Relaxed structures: Cd2ZnO3

The amount of S in Cd2ZnO3 was varied, by putting it in place of one O atom (next to 3 Cd and 1 Zn) in cells of 30 and 12 atoms. In each cell the atoms and the lattice relaxed.

Cd2ZnO3 (Imm2), relaxed in HSE06 (our DFT code):
{"group": "Imm2", "cell": {"a": 3.438, "b": 10.425, "c": 4.922}, "sites": [["Cd", "4d", 0, 0.3367, 0.0006], ["O", "2b", 0, 0.5, 0.7176], ["O", "4d", 0, 0.1556, 0.7748], ["Zn", "2a", 0, 0, 0.0031]]}

Cd2ZnO3 (Imm2), relaxed in r2SCAN+D4 (our DFT code):
{"group": "Imm2", "cell": {"a": 3.409, "b": 10.388, "c": 4.91}, "sites": [["Cd", "4d", 0, 0.3368, 0.9992], ["O", "2b", 0, 0.5, 0.7153], ["O", "4d", 0, 0.1548, 0.7769], ["Zn", "2a", 0, 0, 0.0041]]}

Cd2ZnO3 (Imm2), relaxed in r2SCANh (our DFT code):
{"group": "Imm2", "cell": {"a": 3.415, "b": 10.388, "c": 4.911}, "sites": [["Cd", "4d", 0, 0.3368, 0.0003], ["O", "2b", 0, 0.5, 0.2841], ["O", "4d", 0, 0.155, 0.2238], ["Zn", "2a", 0, 0, 0.9963]]}

Cd2ZnO3 (Imm2), relaxed in LDA (SIESTA):
{"group": "Imm2", "cell": {"a": 3.385, "b": 10.305, "c": 4.858}, "sites": [["Cd", "4d", 0, 0.3369, 0.0009], ["O", "2b", 0, 0.5, 0.2853], ["O", "4d", 0, 0.1547, 0.2231], ["Zn", "2a", 0, 0, 0.9952]]}

S substituting for O (next to 3 Cd and 1 Zn) in Cd2ZnO3 (Imm2), 6.67% S, relaxed in HSE06 (our DFT code):
30
Lattice="-5.2019 -5.2958 2.4919 5.2107 -5.2861 -2.4534 6.9403 -0.0241 4.9422" pbc="T T T"
Cd 3.503 -3.821 -0.131
Cd 0.001 -7.011 0.043
Cd 3.401 -7.019 -0.017
Cd 0.093 -3.53 0.006
O 0.076 -8.941 1.104
O 3.471 -8.863 1.131
S 3.458 -1.692 1.122
O -0.069 -1.624 1.101
O 3.467 -5.359 1.437
O 6.883 -5.264 1.429
O 0.053 -5.244 1.374
O 10.436 -5.299 1.466
Zn -1.712 -5.084 2.333
Zn 8.639 -5.326 2.429
Cd 1.749 -8.853 2.518
Zn 1.737 -5.322 2.507
Zn 5.183 -5.304 2.521
Cd 5.149 -8.912 2.554
Cd 1.506 -1.771 2.632
Cd 5.409 -1.784 2.628
O 8.683 -3.678 3.521
O 1.819 -6.955 3.635
O 5.241 -6.97 3.604
O 8.631 -6.938 3.574
O 1.654 -3.703 3.645
O 5.244 -3.701 3.678
Cd 3.434 -3.538 4.893
Cd 3.552 -7.025 4.987
O 3.48 -5.248 6.288
Zn 1.8 -5.314 7.404

S substituting for O (next to 3 Cd and 1 Zn) in Cd2ZnO3 (Imm2), 6.67% S, relaxed in PBEsol (our DFT code):
30
Lattice="-5.1533 -5.2651 2.4883 5.1639 -5.2578 -2.4507 6.8766 -0.0248 4.9359" pbc="T T T"
Cd 3.474 -3.806 -0.125
Cd 3.367 -6.975 -0.014
Cd 0.098 -3.505 0.011
Cd -0.001 -6.971 0.051
O 0.08 -8.896 1.094
O 3.442 -8.82 1.12
S 3.426 -1.679 1.117
O -0.069 -1.605 1.091
O 0.055 -5.213 1.381
O 6.821 -5.234 1.432
O 3.435 -5.328 1.45
O 10.339 -5.275 1.472
Zn -1.694 -5.061 2.328
Zn 8.56 -5.297 2.415
Cd 1.738 -8.803 2.518
Zn 1.721 -5.295 2.501
Zn 5.135 -5.277 2.514
Cd 5.098 -8.865 2.558
Cd 1.489 -1.765 2.633
Cd 5.364 -1.78 2.628
O 8.606 -3.663 3.506
O 1.806 -6.91 3.621
O 5.198 -6.926 3.587
O 8.546 -6.889 3.562
O 1.635 -3.692 3.634
O 5.197 -3.692 3.669
Cd 3.401 -3.513 4.893
Cd 3.524 -6.984 4.986
O 3.45 -5.217 6.288
Zn 1.786 -5.286 7.387

S substituting for O (next to 3 Cd and 1 Zn) in Cd2ZnO3 (Imm2), 6.67% S, relaxed in r2SCAN (our DFT code):
30
Lattice="-5.1733 -5.2928 2.492 5.1864 -5.2843 -2.4468 6.9056 -0.0301 4.937" pbc="T T T"
Cd 3.491 -3.84 -0.131
Cd 3.377 -7.016 -0.012
Cd 0.105 -3.524 0.017
Cd 0 -7.003 0.054
O 0.085 -8.94 1.094
O 3.46 -8.866 1.123
S 3.439 -1.694 1.119
O -0.072 -1.608 1.09
O 6.847 -5.259 1.437
O 0.059 -5.238 1.387
O 3.451 -5.36 1.455
O 10.385 -5.306 1.483
Zn -1.698 -5.09 2.335
Zn 8.593 -5.325 2.418
Cd 1.748 -8.849 2.524
Zn 1.731 -5.325 2.507
Zn 5.156 -5.305 2.521
Cd 5.119 -8.921 2.569
Cd 1.482 -1.778 2.645
Cd 5.394 -1.795 2.639
O 8.643 -3.684 3.502
O 5.222 -6.964 3.586
O 1.817 -6.946 3.627
O 8.581 -6.923 3.561
O 1.641 -3.718 3.637
O 5.223 -3.719 3.676
Cd 3.415 -3.536 4.895
Cd 3.545 -7.02 4.991
O 3.468 -5.245 6.294
Zn 1.799 -5.317 7.393

S substituting for O (next to 3 Cd and 1 Zn) in Cd2ZnO3 (Imm2), 6.67% S, relaxed in r2SCAN+D4 (our DFT code):
30
Lattice="-5.1548 -5.2803 2.484 5.1698 -5.2728 -2.437 6.8822 -0.0321 4.9192" pbc="T T T"
Cd 3.481 -3.835 -0.131
Cd 3.364 -7.001 -0.01
Cd 0.11 -3.514 0.019
Cd 0 -6.986 0.058
O 0.088 -8.918 1.089
O 3.45 -8.846 1.121
S 3.426 -1.692 1.114
O -0.073 -1.603 1.086
O 0.061 -5.226 1.383
O 6.824 -5.247 1.431
O 3.44 -5.349 1.451
O 10.351 -5.298 1.48
Zn -1.69 -5.079 2.327
Zn 8.564 -5.315 2.407
Cd 1.744 -8.829 2.518
Zn 1.727 -5.314 2.499
Zn 5.139 -5.295 2.513
Cd 5.102 -8.905 2.565
Cd 1.475 -1.776 2.639
Cd 5.376 -1.796 2.631
O 8.551 -6.907 3.548
O 8.616 -3.677 3.487
O 5.207 -6.951 3.571
O 1.813 -6.93 3.616
O 1.634 -3.711 3.625
O 5.207 -3.713 3.666
Cd 3.404 -3.527 4.879
Cd 3.536 -7.004 4.976
O 3.458 -5.233 6.271
Zn 1.795 -5.307 7.365

S substituting for O (next to 3 Cd and 1 Zn) in Cd2ZnO3 (Imm2), 6.67% S, relaxed in r2SCANh (our DFT code):
30
Lattice="-5.1665 -5.2816 2.4842 5.1794 -5.273 -2.4393 6.8965 -0.0298 4.9219" pbc="T T T"
Cd 3.486 -3.831 -0.133
Cd 3.373 -7.002 -0.012
Cd 0.105 -3.516 0.015
Cd 0.001 -6.988 0.053
O 0.085 -8.919 1.093
O 3.455 -8.845 1.123
S 3.434 -1.692 1.116
O -0.072 -1.608 1.09
O 3.447 -5.349 1.446
O 0.059 -5.227 1.38
O 6.838 -5.249 1.431
O 10.371 -5.294 1.476
Zn -1.696 -5.075 2.326
Zn 8.582 -5.314 2.412
Cd 1.744 -8.83 2.516
Zn 1.729 -5.313 2.5
Zn 5.149 -5.294 2.514
Cd 5.113 -8.901 2.559
Cd 1.482 -1.773 2.636
Cd 5.384 -1.79 2.629
O 8.631 -3.675 3.494
O 5.215 -6.952 3.579
O 1.814 -6.933 3.619
O 8.571 -6.912 3.553
O 1.639 -3.707 3.628
O 5.216 -3.707 3.667
Cd 3.411 -3.528 4.878
Cd 3.539 -7.006 4.975
O 3.463 -5.234 6.271
Zn 1.796 -5.305 7.37

S substituting for O (next to 3 Cd and 1 Zn) in Cd2ZnO3 (Imm2), 6.67% S, relaxed in LDA (SIESTA):
30
Lattice="-5.1157 -5.2342 2.4592 5.1261 -5.2251 -2.4185 6.8253 -0.0262 4.8725" pbc="T T T"
Cd 3.451 -3.795 -0.133
Cd 3.34 -6.938 -0.009
Cd 0.11 -3.484 0.015
Cd -0.007 -6.925 0.056
O 0.086 -8.84 1.075
O 3.417 -8.769 1.114
S 3.396 -1.675 1.095
O -0.072 -1.592 1.074
O 3.408 -5.297 1.438
O 0.059 -5.181 1.369
O 6.766 -5.197 1.419
O 10.264 -5.25 1.469
Zn -1.679 -5.018 2.289
Zn 8.492 -5.269 2.38
Cd 5.061 -8.826 2.538
Cd 1.724 -8.747 2.496
Zn 1.709 -5.263 2.469
Zn 5.093 -5.242 2.482
Cd 1.473 -1.752 2.606
Cd 5.318 -1.776 2.602
O 8.544 -3.64 3.447
O 5.163 -6.886 3.529
O 8.478 -6.844 3.518
O 1.789 -6.863 3.58
O 1.618 -3.672 3.586
O 5.161 -3.677 3.632
Cd 3.37 -3.489 4.833
Cd 3.505 -6.937 4.921
O 3.426 -5.185 6.209
Zn 1.779 -5.256 7.292

S substituting for O (next to 3 Cd and 1 Zn) in Cd2ZnO3 (Imm2), 16.7% S, relaxed in HSE06 (our DFT code):
12
Lattice="3.5184 -0.0396 4.9821 3.5214 0.0511 -4.9841 1.7696 5.4443 -2.5397" pbc="T T T"
Cd 3.656 3.69 -4.828
O 3.507 1.688 -3.871
O 7.067 5.452 -3.629
Cd 5.31 1.517 -2.643
Zn 8.792 5.445 -2.54
S 5.29 3.71 -1.457
O 1.745 3.781 -1.391
O 1.753 0.123 -1.101
Zn 3.54 0.216 -0.154
Cd 3.372 3.617 0.091
O 3.552 1.706 1.095
Cd 5.274 1.813 2.471

S substituting for O (next to 3 Cd and 1 Zn) in Cd2ZnO3 (Imm2), 16.7% S, relaxed in PBEsol (our DFT code):
12
Lattice="3.4832 -0.0414 4.9727 3.4829 0.0498 -4.9724 1.7479 5.4131 -2.5344" pbc="T T T"
Cd 3.614 3.671 -4.811
O 3.467 1.677 -3.874
O 6.995 5.414 -3.607
Cd 5.25 1.501 -2.627
S 5.233 3.688 -1.459
O 1.72 3.772 -1.4
O 1.729 0.127 -1.092
Zn 3.5 0.203 -0.152
Cd 3.33 3.593 0.093
O 3.519 1.688 1.089
Zn 5.221 5.361 2.433
Cd 5.222 1.808 2.474

S substituting for O (next to 3 Cd and 1 Zn) in Cd2ZnO3 (Imm2), 16.7% S, relaxed in r2SCAN (our DFT code):
12
Lattice="3.5015 -0.0452 4.9692 3.5025 0.0581 -4.9698 1.7611 5.4498 -2.5393" pbc="T T T"
Cd 3.637 3.705 -4.806
O 3.484 1.697 -3.875
O 7.038 5.456 -3.612
Cd 5.282 1.497 -2.641
Cd 1.748 1.869 -2.495
Zn 8.75 5.456 -2.542
S 5.262 3.711 -1.473
O 1.733 3.808 -1.399
O 1.739 0.138 -1.086
Zn 3.524 0.206 -0.155
Cd 3.349 3.611 0.096
O 3.543 1.695 1.082

S substituting for O (next to 3 Cd and 1 Zn) in Cd2ZnO3 (Imm2), 16.7% S, relaxed in r2SCAN+D4 (our DFT code):
12
Lattice="3.4896 -0.046 4.9483 3.4899 0.0601 -4.9484 1.7557 5.4402 -2.53" pbc="T T T"
Cd 3.622 3.702 -4.782
O 3.469 1.698 -3.86
O 7.016 5.446 -3.599
Cd 5.264 1.491 -2.633
Cd 1.742 1.871 -2.48
Zn 8.721 5.448 -2.533
S 5.244 3.702 -1.474
O 1.726 3.805 -1.392
O 1.731 0.141 -1.08
Zn 3.513 0.205 -0.156
Cd 3.339 3.601 0.096
O 3.534 1.69 1.077

S substituting for O (next to 3 Cd and 1 Zn) in Cd2ZnO3 (Imm2), 16.7% S, relaxed in r2SCANh (our DFT code):
12
Lattice="3.4967 -0.0448 4.9568 3.4976 0.0581 -4.9574 1.759 5.4381 -2.5328" pbc="T T T"
Cd 3.632 3.696 -4.794
O 3.478 1.693 -3.861
O 7.027 5.445 -3.607
Cd 5.276 1.496 -2.637
Zn 8.736 5.444 -2.535
S 5.256 3.703 -1.469
O 1.732 3.796 -1.39
O 1.736 0.136 -1.085
Zn 3.52 0.21 -0.157
Cd 3.348 3.604 0.095
O 3.537 1.694 1.081
Cd 5.241 1.819 2.467

S substituting for O (next to 3 Cd and 1 Zn) in Cd2ZnO3 (Imm2), 16.7% S, relaxed in LDA (SIESTA):
12
Lattice="3.4545 -0.044 4.9236 3.4491 0.0541 -4.9198 1.7322 5.3763 -2.5117" pbc="T T T"
Cd 3.573 3.657 -4.755
O 3.425 1.674 -3.834
O 6.939 5.371 -3.57
Cd 5.2 1.475 -2.611
Cd 1.72 1.844 -2.459
Zn 8.623 5.38 -2.513
S 5.19 3.655 -1.46
O 1.703 3.758 -1.383
O 1.708 0.134 -1.067
Zn 3.474 0.213 -0.164
Cd 3.307 3.558 0.091
O 3.498 1.67 1.082
